Computed properties of PdPt2SbTe (P21/m)

PdPt2SbTe was built from PdNi2AsTe (P21/m) by replacing Ni by Pt, then replacing As by Sb.

VASP relaxed the cell in r2SCAN, with PBE PAW potentials (Pd, Sb, Te, Pt), a 450 eV cutoff, Gaussian smearing of 0.1 eV. That geometry also served for the hybrid HSE06 (VASP). A copy was also relaxed with PBEsol (VASP).

Computing times, on virtual CPUs of a shared Intel Xeon server
Method | k-points | One run
r2SCAN (VASP) | 5×8×4 | not given
r2SCAN (GPAW) | 5×8×4 | 8 min on 8 CPUs
PBEsol (VASP) | 5×8×4 | not given
SCAN (VASP) | 5×8×4 | not given
rMS-RPBEl (VASP) | 5×8×4 | not given
HSE06 (VASP) | 6×8×4 | not given
One run is the wall time to compute the 10-atom cell from scratch, at fixed geometry with those k-points, plus any analysis of its bands, orbitals and charges, which differs between methods. HSE06 (VASP) takes its exact exchange from every second k-point along each axis.

HSE06 tends to make a metal's bands too wide and its moments too large, so a GGA is often nearer to measurement. The density of states is a broadened average over interpolated bands, and can be 20% or more from the value at the Fermi level itself.

The crystal is monoclinic (P21/m). Its primitive cell in JSON:
{"lattice_angstrom": [[6.4388, 0.0, 0.1662], [0.0, 4.0353, 0.0], [-0.0932, 0.0, 7.841]], "species": ["Pt", "Pt", "Pt", "Pt", "Sb", "Sb", "Pd", "Pd", "Te", "Te"], "fractional": [[0.9571, 0.75, 0.1149], [0.0429, 0.25, 0.8851], [0.0187, 0.75, 0.6342], [0.9813, 0.25, 0.3658], [0.7128, 0.75, 0.3888], [0.2872, 0.25, 0.6112], [0.3035, 0.75, 0.3303], [0.6965, 0.25, 0.6697], [0.669, 0.75, 0.8937], [0.331, 0.25, 0.1063]]}

Property | Method and value
Formation energy (eV/atom) | r2SCAN gives −0.294, PBEsol gives −0.286
Volume per atom (Å³) | r2SCAN gives 20.38, PBEsol gives 19.81
Density of states at E_F (states/eV per atom) | r2SCAN gives 0.46, HSE06 gives 0.32, PBEsol gives 0.44

It has no band gap in r2SCAN. It has none in HSE06 either.

At 0 K, the machine-learned potential PET-OMat-S finds no imaginary vibration in a supercell of 40 atoms.